Relaxed structures: Ti3C2Si

In Ti3C2Si, one Si atom in 8 was replaced by Be, Mo or Pd. All runs used one cell of 48 atoms, in which the atoms and the lattice relaxed.

Ti3C2Si (P63/mmc), relaxed in HISS:
{"group": "P6_3/mmc", "cell": {"a": 3.037, "c": 17.551}, "sites": [["C", "4f", "1/3", "2/3", 0.0725], ["Si", "2b", 0, 0, 0.25], ["Ti", "2a", 0, 0, 0], ["Ti", "4f", "1/3", "2/3", 0.6348]]}

Be substituting for Si in Ti3C2Si (P63/mmc), 1 in 8, relaxed in r2SCAN:
{"group": "P-6m2", "cell": {"a": 6.131, "c": 17.684}, "sites": [["Be", "1a", 0, 0, 0], ["C", "2h", "1/3", "2/3", 0.1766], ["C", "2i", "2/3", "1/3", 0.3223], ["C", "6n", 0.1667, 0.3333, 0.3223], ["C", "6n", 0.3342, 0.1671, 0.1772], ["Si", "1b", 0, 0, 0.5], ["Si", "3j", 0.007, 0.5035, 0], ["Si", "3k", 0.5002, 0.0004, 0.5], ["Ti", "2g", 0, 0, 0.2501], ["Ti", "2h", "1/3", "2/3", 0.3848], ["Ti", "2i", "2/3", "1/3", 0.1145], ["Ti", "6n", 0.1656, 0.3311, 0.1153], ["Ti", "6n", 0.3335, 0.1667, 0.3849], ["Ti", "6n", 0.5001, 0.0003, 0.25]]}

Be substituting for Si in Ti3C2Si (P63/mmc), 1 in 8, relaxed in PBEsol:
{"group": "P-6m2", "cell": {"a": 6.084, "c": 17.576}, "sites": [["Be", "1a", 0, 0, 0], ["C", "2h", "1/3", "2/3", 0.1768], ["C", "2i", "2/3", "1/3", 0.322], ["C", "6n", 0.1667, 0.3333, 0.322], ["C", "6n", 0.334, 0.167, 0.1775], ["Si", "1b", 0, 0, 0.5], ["Si", "3j", 0.0063, 0.5032, 0], ["Si", "3k", 0.5, 0.0001, 0.5], ["Ti", "2g", 0, 0, 0.2501], ["Ti", "2h", "1/3", "2/3", 0.3846], ["Ti", "2i", "2/3", "1/3", 0.1148], ["Ti", "6n", 0.1657, 0.3313, 0.1154], ["Ti", "6n", 0.3334, 0.1667, 0.3847], ["Ti", "6n", 0.5001, 0.0003, 0.25]]}

Be substituting for Si in Ti3C2Si (P63/mmc), 1 in 8, relaxed in HSE06:
{"group": "P-6m2", "cell": {"a": 6.095, "c": 17.61}, "sites": [["Be", "1a", 0, 0, 0], ["C", "2h", "1/3", "2/3", 0.1765], ["C", "2i", "2/3", "1/3", 0.3221], ["C", "6n", 0.1666, 0.3333, 0.3222], ["C", "6n", 0.3342, 0.1671, 0.1773], ["Si", "1b", 0, 0, 0.5], ["Si", "3j", 0.0062, 0.5031, 0], ["Si", "3k", 0.5002, 0.0004, 0.5], ["Ti", "2g", 0, 0, 0.2502], ["Ti", "2h", "1/3", "2/3", 0.3845], ["Ti", "2i", "2/3", "1/3", 0.1148], ["Ti", "6n", 0.1654, 0.3308, 0.1155], ["Ti", "6n", 0.3335, 0.1667, 0.3846], ["Ti", "6n", 0.5001, 0.0002, 0.2501]]}

Be substituting for Si in Ti3C2Si (P63/mmc), 1 in 8, relaxed in HISS:
{"group": "P-6m2", "cell": {"a": 6.07, "c": 17.554}, "sites": [["Be", "1a", 0, 0, 0], ["C", "2h", "1/3", "2/3", 0.1764], ["C", "2i", "2/3", "1/3", 0.3222], ["C", "6n", 0.1666, 0.3333, 0.3223], ["C", "6n", 0.3343, 0.1671, 0.1772], ["Si", "1b", 0, 0, 0.5], ["Si", "3j", 0.0066, 0.5033, 0], ["Si", "3k", 0.5003, 0.0006, 0.5], ["Ti", "2g", 0, 0, 0.2503], ["Ti", "2h", "1/3", "2/3", 0.3847], ["Ti", "2i", "2/3", "1/3", 0.1147], ["Ti", "6n", 0.1654, 0.3307, 0.1155], ["Ti", "6n", 0.3335, 0.1668, 0.3848], ["Ti", "6n", 0.5001, 0.0002, 0.2501]]}

Mo substituting for Si in Ti3C2Si (P63/mmc), 1 in 8, relaxed in r2SCAN:
{"group": "P-6m2", "cell": {"a": 6.118, "c": 17.818}, "sites": [["C", "2h", "1/3", "2/3", 0.1804], ["C", "2i", "2/3", "1/3", 0.3239], ["C", "6n", 0.1666, 0.3331, 0.3234], ["C", "6n", 0.3352, 0.1676, 0.179], ["Mo", "1a", 0, 0, 0], ["Si", "1b", 0, 0, 0.5], ["Si", "3j", 0.013, 0.5065, 0], ["Si", "3k", 0.0008, 0.5004, 0.5], ["Ti", "2g", 0, 0, 0.2518], ["Ti", "2h", "1/3", "2/3", 0.386], ["Ti", "2i", "2/3", "1/3", 0.115], ["Ti", "6n", 0, 0.5, 0.2514], ["Ti", "6n", 0.1665, 0.3331, 0.1172], ["Ti", "6n", 0.3331, 0.1665, 0.3858]]}

Mo substituting for Si in Ti3C2Si (P63/mmc), 1 in 8, relaxed in PBEsol:
{"group": "P-6m2", "cell": {"a": 6.069, "c": 17.708}, "sites": [["C", "2h", "1/3", "2/3", 0.1803], ["C", "2i", "2/3", "1/3", 0.3234], ["C", "6n", 0.1666, 0.3332, 0.3229], ["C", "6n", 0.3349, 0.1674, 0.1791], ["Mo", "1a", 0, 0, 0], ["Si", "1b", 0, 0, 0.5], ["Si", "3j", 0.0089, 0.5045, 0], ["Si", "3k", 0.0005, 0.5002, 0.5], ["Ti", "2g", 0, 0, 0.2515], ["Ti", "2h", "1/3", "2/3", 0.3858], ["Ti", "2i", "2/3", "1/3", 0.1154], ["Ti", "6n", 0.0002, 0.5001, 0.2512], ["Ti", "6n", 0.1665, 0.3331, 0.1169], ["Ti", "6n", 0.3331, 0.1665, 0.3855]]}

Mo substituting for Si in Ti3C2Si (P63/mmc), 1 in 8, relaxed in HSE06:
{"group": "P-6m2", "cell": {"a": 6.082, "c": 17.753}, "sites": [["C", "2h", "1/3", "2/3", 0.1806], ["C", "2i", "2/3", "1/3", 0.3239], ["C", "6n", 0.1665, 0.3331, 0.3233], ["C", "6n", 0.3351, 0.1675, 0.1793], ["Mo", "1a", 0, 0, 0], ["Si", "1b", 0, 0, 0.5], ["Si", "3j", 0.0094, 0.5047, 0], ["Si", "3k", 0.0008, 0.5004, 0.5], ["Ti", "2g", 0, 0, 0.2519], ["Ti", "2h", "1/3", "2/3", 0.3861], ["Ti", "2i", "2/3", "1/3", 0.1159], ["Ti", "6n", 0.0003, 0.5001, 0.2516], ["Ti", "6n", 0.1665, 0.3331, 0.1173], ["Ti", "6n", 0.3328, 0.1664, 0.3856]]}

Mo substituting for Si in Ti3C2Si (P63/mmc), 1 in 8, relaxed in HISS:
{"group": "P-6m2", "cell": {"a": 6.05, "c": 17.8}, "sites": [["C", "2h", "1/3", "2/3", 0.1818], ["C", "2i", "2/3", "1/3", 0.3249], ["C", "6n", 0.1664, 0.3328, 0.3243], ["C", "6n", 0.3356, 0.1678, 0.1811], ["Mo", "1a", 0, 0, 0], ["Si", "1b", 0, 0, 0.5], ["Si", "3j", 0.0067, 0.5033, 0], ["Si", "3k", 0.0015, 0.5008, 0.5], ["Ti", "2g", 0, 0, 0.2533], ["Ti", "2h", "1/3", "2/3", 0.3866], ["Ti", "2i", "2/3", "1/3", 0.1178], ["Ti", "6n", 0.1661, 0.3322, 0.1192], ["Ti", "6n", 0.3327, 0.1664, 0.3865], ["Ti", "6n", 0.5001, 0.0001, 0.2529]]}

Pd substituting for Si in Ti3C2Si (P63/mmc), 1 in 8, relaxed in r2SCAN:
{"group": "P-6m2", "cell": {"a": 6.137, "c": 17.768}, "sites": [["C", "2h", "1/3", "2/3", 0.1791], ["C", "2i", "2/3", "1/3", 0.3234], ["C", "6n", 0.1666, 0.3332, 0.3232], ["C", "6n", 0.3351, 0.1675, 0.1782], ["Pd", "1a", 0, 0, 0], ["Si", "1b", 0, 0, 0.5], ["Si", "3j", 0.0211, 0.5106, 0], ["Si", "3k", 0.5, 0.0001, 0.5], ["Ti", "2g", 0, 0, 0.2516], ["Ti", "2h", "1/3", "2/3", 0.3854], ["Ti", "2i", "2/3", "1/3", 0.1148], ["Ti", "6n", 0.167, 0.3339, 0.1181], ["Ti", "6n", 0.3334, 0.1667, 0.3856], ["Ti", "6n", 0.5007, 0.0014, 0.2516]]}

Pd substituting for Si in Ti3C2Si (P63/mmc), 1 in 8, relaxed in PBEsol:
{"group": "P-6m2", "cell": {"a": 6.087, "c": 17.667}, "sites": [["C", "2h", "1/3", "2/3", 0.1793], ["C", "2i", "2/3", "1/3", 0.3231], ["C", "6n", 0.1666, 0.3332, 0.3229], ["C", "6n", 0.3347, 0.1673, 0.1787], ["Pd", "1a", 0, 0, 0], ["Si", "1b", 0, 0, 0.5], ["Si", "3j", 0.013, 0.5065, 0], ["Si", "3k", 0.5, 0, 0.5], ["Ti", "2g", 0, 0, 0.2514], ["Ti", "2h", "1/3", "2/3", 0.3852], ["Ti", "2i", "2/3", "1/3", 0.1157], ["Ti", "6n", 0.167, 0.3341, 0.118], ["Ti", "6n", 0.3333, 0.1667, 0.3854], ["Ti", "6n", 0.5006, 0.0011, 0.2515]]}

Pd substituting for Si in Ti3C2Si (P63/mmc), 1 in 8, relaxed in r2SCAN+rVV10:
{"group": "P-6m2", "cell": {"a": 6.125, "c": 17.737}, "sites": [["C", "2h", "1/3", "2/3", 0.179], ["C", "2i", "2/3", "1/3", 0.3233], ["C", "6n", 0.1666, 0.3332, 0.3232], ["C", "6n", 0.335, 0.1675, 0.1782], ["Pd", "1a", 0, 0, 0], ["Si", "1b", 0, 0, 0.5], ["Si", "3j", 0.0195, 0.5097, 0], ["Si", "3k", 0.5001, 0.0001, 0.5], ["Ti", "2g", 0, 0, 0.2515], ["Ti", "2h", "1/3", "2/3", 0.3855], ["Ti", "2i", "2/3", "1/3", 0.1147], ["Ti", "6n", 0.1669, 0.3338, 0.1178], ["Ti", "6n", 0.3334, 0.1667, 0.3857], ["Ti", "6n", 0.5007, 0.0013, 0.2515]]}

Pd substituting for Si in Ti3C2Si (P63/mmc), 1 in 8, relaxed in HSE06:
{"group": "P-6m2", "cell": {"a": 6.096, "c": 17.741}, "sites": [["C", "2h", "1/3", "2/3", 0.1793], ["C", "2i", "2/3", "1/3", 0.3237], ["C", "6n", 0.1667, 0.3333, 0.3235], ["C", "6n", 0.3347, 0.1673, 0.1792], ["Pd", "1a", 0, 0, 0], ["Si", "1b", 0, 0, 0.5], ["Si", "3j", 0.0113, 0.5057, 0], ["Si", "3k", 0.5001, 0.0001, 0.5], ["Ti", "2g", 0, 0, 0.2522], ["Ti", "2h", "1/3", "2/3", 0.3853], ["Ti", "2i", "2/3", "1/3", 0.1169], ["Ti", "6n", 0.1665, 0.333, 0.1188], ["Ti", "6n", 0.3334, 0.1667, 0.3856], ["Ti", "6n", 0.5006, 0.0011, 0.2521]]}

Pd substituting for Si in Ti3C2Si (P63/mmc), 1 in 8, relaxed in HISS:
{"group": "P-6m2", "cell": {"a": 6.072, "c": 17.685}, "sites": [["C", "2h", "1/3", "2/3", 0.1793], ["C", "2i", "2/3", "1/3", 0.3238], ["C", "6n", 0.1667, 0.3333, 0.3236], ["C", "6n", 0.3348, 0.1674, 0.1791], ["Pd", "1a", 0, 0, 0], ["Si", "1b", 0, 0, 0.5], ["Si", "3j", 0.0139, 0.507, 0], ["Si", "3k", 0.5001, 0.0002, 0.5], ["Ti", "2g", 0, 0, 0.2523], ["Ti", "2h", "1/3", "2/3", 0.3855], ["Ti", "2i", "2/3", "1/3", 0.1167], ["Ti", "6n", 0.1666, 0.3331, 0.1189], ["Ti", "6n", 0.3334, 0.1667, 0.3858], ["Ti", "6n", 0.5006, 0.0012, 0.2522]]}
